Relaxed structures: MnPd

One point defect at a time was put into MnPd: Mn vacancy; Pd vacancy. The perfect cell has 32 atoms. Its lattice was held, and the atoms relaxed.

A neutral Mn vacancy in MnPd (Pm-3m), 32-atom cell, spin-polarized, relaxed in LDA (Quantum ESPRESSO):
{"group": "Fm-3m", "cell": {"a": 12.027}, "sites": [["Mn", "4b", 0, 0, 0.5], ["Mn", "8c", 0.25, 0.25, 0.25], ["Mn", "24d", 0, 0.25, 0.25], ["Mn", "24e", 0, 0, 0.2519], ["Pd", "32f", 0.121, 0.121, 0.121], ["Pd", "32f", 0.1254, 0.1254, 0.3746]]}

A neutral Pd vacancy in MnPd (Pm-3m), 32-atom cell, spin-polarized, relaxed in LDA (Quantum ESPRESSO):
{"group": "Fm-3m", "cell": {"a": 12.027}, "sites": [["Mn", "32f", 0.1179, 0.1179, 0.1179], ["Mn", "32f", 0.1257, 0.1257, 0.3743], ["Pd", "4b", 0, 0, 0.5], ["Pd", "8c", 0.25, 0.25, 0.25], ["Pd", "24d", 0, 0.25, 0.25], ["Pd", "24e", 0, 0, 0.2538]]}
